Relaxed structures: RbKCuAs

In RbKCuAs, one Rb atom in 8 was replaced by Ca, Cs or Ba. All runs used one cell of 32 atoms, in which the atoms and the lattice relaxed.

RbKCuAs (P21/m), relaxed in r2SCAN:
{"group": "P2_1/m", "cell": {"a": 6.126, "b": 5.945, "c": 6.751, "beta": 107.51}, "sites": [["As", "2e", 0.2106, 0.25, 0.2494], ["Cu", "2a", 0, 0, 0], ["K", "2e", 0.1984, 0.75, 0.4965], ["Rb", "2e", 0.4534, 0.25, 0.8249]]}

RbKCuAs (P21/m), relaxed in HSE06:
{"group": "P2_1/m", "cell": {"a": 6.196, "b": 6.037, "c": 6.731, "beta": 107.3}, "sites": [["As", "2e", 0.2144, 0.25, 0.2478], ["Cu", "2a", 0, 0, 0], ["K", "2e", 0.1959, 0.75, 0.5002], ["Rb", "2e", 0.4563, 0.25, 0.8228]]}

Ca substituting for Rb in RbKCuAs (P21/m), 1 in 8, relaxed in r2SCAN:
32
Lattice="-4.2585 5.8197 -6.5489 4.2585 5.8197 6.5489 7.8714 0 -6.4761" pbc="T T T"
K 3.874 7.401 -9.736
As 0.932 7.264 -8.072
Rb 4.786 4.365 -7.596
Cu 7.797 2.58 -6.588
Cu 7.797 6.15 -6.588
Cu 2.014 8.741 -6.635
Cu 1.751 2.917 -6.443
Cu 1.751 5.812 -6.443
Cu 7.824 8.838 -6.4
Cu 7.824 11.531 -6.4
Rb -1.309 7.237 -5.356
Rb 4.854 1.6 -5.223
As 8.49 4.365 -5.241
Rb 4.854 7.13 -5.223
As 2.557 4.365 -4.803
As 8.745 10.184 -4.738
K 2.071 1.409 -3.233
K 8.133 7.148 -3.187
K 2.071 7.32 -3.233
K 5.817 10.184 -3.151
K -0.362 4.365 -3.105
K 5.827 4.365 -3.146
As -1.034 7.628 -1.678
As 5.19 7.285 -1.523
Rb 3.083 4.365 -1.199
Rb 3.014 10.184 -1.12
Ca 9.536 4.365 -0.781
Cu 6.272 5.808 -0.086
Rb 2.95 7.312 1.193
As 7.321 4.365 1.421
K 4.033 4.365 2.875
As 3.225 6.921 4.871

Ca substituting for Rb in RbKCuAs (P21/m), 1 in 8, relaxed in PBEsol:
32
Lattice="-4.241 5.767 -6.4513 4.241 5.767 6.4513 7.8391 0 -6.3796" pbc="T T T"
K 3.838 7.32 -9.572
As 0.898 7.197 -7.964
Rb 4.783 4.325 -7.48
Cu 7.763 2.573 -6.47
Cu 7.763 6.077 -6.47
Cu 1.996 8.65 -6.531
Cu 1.753 2.888 -6.351
Cu 1.753 5.762 -6.351
Cu 7.787 8.762 -6.313
Cu 7.787 11.423 -6.313
Rb -1.324 7.175 -5.284
Rb 4.822 1.563 -5.154
Rb 4.822 7.088 -5.154
As 8.5 4.325 -5.117
As 2.587 4.325 -4.728
As 8.734 10.092 -4.663
K 2.043 1.404 -3.185
K 2.043 7.246 -3.185
K -0.331 4.325 -3.078
K 5.812 4.325 -3.116
K 8.079 7.098 -3.121
K 5.81 10.092 -3.124
As -1.045 7.535 -1.657
As 5.139 7.221 -1.513
Rb 3.085 4.325 -1.168
Rb 3.026 10.092 -1.099
Ca 9.484 4.325 -0.811
Cu 6.237 5.767 -0.08
Rb 2.918 7.242 1.168
As 7.3 4.325 1.405
K 4.047 4.325 2.854
As 3.197 6.882 4.794

Cs substituting for Rb in RbKCuAs (P21/m), 1 in 8, relaxed in r2SCAN:
32
Lattice="-4.1336 5.9553 -6.4176 4.1336 5.9553 6.4176 8.0758 0 -6.6593" pbc="T T T"
K 4.198 7.43 -9.901
As 1.217 7.46 -8.138
Rb 5.073 4.466 -7.749
Cu 1.983 2.969 -6.534
Cu 1.983 5.964 -6.534
Cu 1.939 8.937 -6.491
Rb 4.98 1.498 -5.468
Rb 4.98 7.434 -5.468
Rb -1.11 7.464 -5.346
As 8.863 4.466 -5.055
As 8.819 10.422 -5.088
As 2.763 4.466 -4.938
K 8.331 7.459 -3.483
K 2.223 1.495 -3.316
K 5.858 4.466 -3.326
K 2.223 7.438 -3.316
K 5.84 10.422 -3.302
K -0.247 4.466 -3.245
As 5.35 7.428 -1.72
As -0.772 1.527 -1.627
As -0.772 7.406 -1.627
Cs 9.158 4.466 -1.319
Rb 3.091 4.466 -1.2
Rb 3.096 10.422 -1.175
Cu 6.073 5.951 -0.073
Cu 0.018 0.051 -0.014
Cu 0.012 3.008 -0.024
Cu 0.012 5.925 -0.024
Cu 0.018 8.882 -0.014
Rb 3.023 7.424 1.071
As 6.82 4.466 1.558
K 3.882 4.466 3.239

Cs substituting for Rb in RbKCuAs (P21/m), 1 in 8, relaxed in PBEsol:
32
Lattice="-4.1526 5.882 -6.3345 4.1526 5.882 6.3345 8.0321 0 -6.5209" pbc="T T T"
K 4.115 7.34 -9.712
As 1.138 7.371 -8.011
Rb 5.052 4.412 -7.6
Cu 1.95 5.892 -6.423
Cu 1.915 8.832 -6.387
Rb 4.922 1.472 -5.359
Rb 4.922 7.351 -5.359
Rb -1.155 7.369 -5.269
As 8.827 10.294 -4.961
As 8.866 4.412 -4.933
As 2.773 4.412 -4.843
K 8.267 7.365 -3.378
K 5.863 4.412 -3.271
K 2.172 1.477 -3.238
K -0.231 4.412 -3.203
K 2.172 7.346 -3.238
K 5.852 10.294 -3.241
As 5.291 7.335 -1.676
As -0.822 1.503 -1.605
As -0.822 7.32 -1.605
Cs 9.163 4.412 -1.267
Rb 3.105 4.412 -1.17
Rb 3.109 10.294 -1.15
Cu 6.068 5.873 -0.052
Cu 6.102 8.813 -0.089
Cu 0.014 0.042 -0.012
Cu 0.012 2.97 -0.024
Cu 0.012 5.853 -0.024
Cu 0.014 8.781 -0.012
Rb 2.997 7.336 1.066
As 6.866 4.412 1.565
K 3.922 4.412 3.184

Cs substituting for Rb in RbKCuAs (P21/m), 1 in 8, relaxed in HSE06:
32
Lattice="-4.2353 6.0519 -6.4026 4.2353 6.0519 6.4026 8.1581 0 -6.5688" pbc="T T T"
K 4.168 7.549 -9.778
As 1.15 7.582 -8.069
Rb 5.143 4.539 -7.681
Cu 1.973 3.019 -6.485
Cu 1.973 6.059 -6.485
Cu 1.932 9.084 -6.441
Rb 4.982 1.522 -5.387
Rb 4.982 7.556 -5.387
Rb -1.198 7.581 -5.306
As 9.001 4.539 -4.987
As 8.97 10.591 -5.004
As 2.806 4.539 -4.904
K 8.403 7.58 -3.376
K 5.957 4.539 -3.311
K 5.946 10.591 -3.285
K 2.202 1.516 -3.245
K -0.236 4.539 -3.249
K 2.202 7.562 -3.245
As 5.385 7.548 -1.666
As -0.828 1.542 -1.602
As -0.828 7.536 -1.602
Cs 9.327 4.539 -1.271
Rb 3.17 4.539 -1.19
Rb 3.173 10.591 -1.167
Cu 0.015 0.031 -0.014
Cu 0.012 3.051 -0.023
Cu 0.012 6.027 -0.023
Cu 6.168 6.046 -0.039
Cu 0.015 9.047 -0.014
Rb 3.037 7.549 1.096
As 6.972 4.539 1.577
K 3.993 4.539 3.198

Ba substituting for Rb in RbKCuAs (P21/m), 1 in 8, relaxed in r2SCAN:
32
Lattice="-4.2295 5.895 -6.4267 4.2295 5.895 6.4267 7.9841 0 -6.4743" pbc="T T T"
K 3.969 7.334 -9.706
As 1.032 7.382 -8.013
Rb 4.918 4.421 -7.568
Cu 7.938 2.842 -6.471
Cu 7.938 6 -6.471
Cu 7.931 8.959 -6.485
Cu 7.931 11.673 -6.485
Cu 1.851 5.912 -6.405
Rb -1.26 7.328 -5.283
Rb 4.913 1.555 -5.244
Rb 4.913 7.288 -5.244
As 8.734 4.421 -4.917
As 2.649 4.421 -4.804
As 8.836 10.316 -4.821
K 8.199 7.403 -3.28
K 2.143 1.468 -3.226
K 5.776 4.421 -3.226
K 2.143 7.374 -3.226
K 5.862 10.316 -3.195
K -0.312 4.421 -3.146
As 5.261 7.355 -1.586
As -0.916 7.484 -1.602
Ba 9.353 4.421 -1.256
Rb 3.076 4.421 -1.134
Rb 3.107 10.316 -1.128
Cu 6.227 2.976 -0.09
Cu 6.227 5.866 -0.09
Cu 6.081 8.825 0.022
Rb 2.969 7.409 1.143
As 7.217 4.421 1.458
K 4.153 4.421 2.97
As 3.314 7.253 4.825

Ba substituting for Rb in RbKCuAs (P21/m), 1 in 8, relaxed in PBEsol:
32
Lattice="-4.2237 5.8274 -6.3411 4.2237 5.8274 6.3411 7.9418 0 -6.3675" pbc="T T T"
K 3.911 7.251 -9.543
As 0.982 7.297 -7.903
Rb 4.895 4.371 -7.454
Cu 7.891 2.822 -6.365
Cu 7.891 5.919 -6.365
Cu 7.887 8.849 -6.376
Cu 7.887 11.547 -6.376
Cu 1.836 5.847 -6.308
Rb 4.87 1.526 -5.165
Rb 4.87 7.215 -5.165
Rb -1.283 7.253 -5.211
As 8.726 4.371 -4.815
As 2.666 4.371 -4.721
As 8.818 10.198 -4.733
K 2.107 1.455 -3.166
K 5.778 4.371 -3.179
K 2.107 7.286 -3.166
K 8.134 7.317 -3.202
K 5.854 10.198 -3.15
K -0.292 4.371 -3.118
As 5.206 7.272 -1.562
As -0.945 7.393 -1.588
Ba 9.328 4.371 -1.229
Rb 3.081 4.371 -1.112
Rb 3.116 10.198 -1.1
Cu 6.207 2.938 -0.08
Cu 6.207 5.803 -0.08
Cu 6.06 8.722 0.033
Rb 2.94 7.316 1.13
As 7.219 4.371 1.451
K 4.169 4.371 2.933
As 3.279 7.176 4.753

Ba substituting for Rb in RbKCuAs (P21/m), 1 in 8, relaxed in HSE06:
32
Lattice="-4.3372 5.9997 -6.393 4.3372 5.9997 6.393 8.0967 0 -6.3806" pbc="T T T"
K 3.946 7.452 -9.555
As 0.959 7.501 -7.926
Rb 5.002 4.5 -7.493
Cu 2 9.002 -6.461
Cu 8.042 2.913 -6.375
Cu 8.042 6.087 -6.375
Cu 8.06 9.109 -6.377
Cu 8.06 11.891 -6.377
Cu 1.845 2.99 -6.341
Cu 1.845 6.01 -6.341
Rb 4.936 1.569 -5.167
Rb 4.936 7.43 -5.167
Rb -1.357 7.462 -5.216
As 2.711 4.5 -4.76
As 8.897 4.5 -4.817
As 8.999 10.5 -4.734
K 2.134 1.514 -3.154
K -0.297 4.5 -3.165
K 5.901 4.5 -3.195
K 2.134 7.486 -3.154
K 8.283 7.548 -3.162
K 5.966 10.5 -3.189
As -0.956 7.624 -1.575
As 5.296 7.499 -1.533
Ba 9.586 4.5 -1.256
Rb 3.162 4.5 -1.118
Rb 3.187 10.5 -1.117
Cu 6.338 5.997 -0.068
Rb 2.98 7.538 1.177
As 7.397 4.5 1.412
K 4.322 4.5 2.911
As 3.381 7.376 4.818
